Relaxed structures: ScNbTe4

In ScNbTe4, every Te atom was replaced by S or Se. Each began in the structure of ScNbTe4, and the atoms and the lattice relaxed within its symmetry.

ScNbS4 (P-6m2), unstable to distortion according to a learned potential, relaxed in PBE+D3(BJ):
{"group": "P-6m2", "cell": {"a": 3.52, "c": 10.806}, "sites": [["Nb", "1c", "1/3", "2/3", 0], ["S", "2h", "1/3", "2/3", 0.3675], ["S", "2i", "2/3", "1/3", 0.1362], ["Sc", "1f", "2/3", "1/3", 0.5]]}
